Relaxed structures: InBi

The outermost plane of Bi on both faces of a (100) film of InBi was replaced by P, As or Sb. The film has 6 atoms in its cell. They relaxed, at the in-plane lattice that an earlier step gave it.

A (100) film of InBi, about 7 Å thick, relaxed in PBE (VASP):
6
Lattice="4.9611 0 0 0 5.0869 0 0 0 17.961" pbc="T T F"
In 2.481 5.079 6.514
Bi 0 2.915 6.706
In 0 0.057 8.981
Bi 2.481 2.35 8.981
Bi 0 2.915 11.255
In 2.481 5.079 11.447

A (100) film of InBi, about 7 Å thick, with P for the outermost Bi, relaxed in PBE (VASP):
6
Lattice="4.9611 0 0 0 5.0869 0 0 0 17.9476" pbc="T T F"
In 2.481 4.541 6.701
P 0 3.65 6.832
In 0 0.099 8.974
Bi 2.481 1.914 8.974
P 0 3.65 11.115
In 2.481 4.541 11.247

A (100) film of InBi, about 7 Å thick, with As for the outermost Bi, relaxed in PBE (VASP):
6
Lattice="4.9611 0 0 0 5.0869 0 0 0 17.9476" pbc="T T F"
In 2.481 4.697 6.664
As 0 3.506 6.772
In 0 0.046 8.974
Bi 2.481 1.941 8.974
As 0 3.506 11.175
In 2.481 4.697 11.283

A (100) film of InBi, about 7 Å thick, with Sb for the outermost Bi, relaxed in PBE (VASP):
6
Lattice="4.9611 0 0 0 5.0869 0 0 0 17.9476" pbc="T T F"
In 2.481 4.979 6.454
Sb 0 3.038 6.795
In 0 0.08 8.974
Bi 2.481 2.28 8.974
Sb 0 3.038 11.153
In 2.481 4.979 11.493
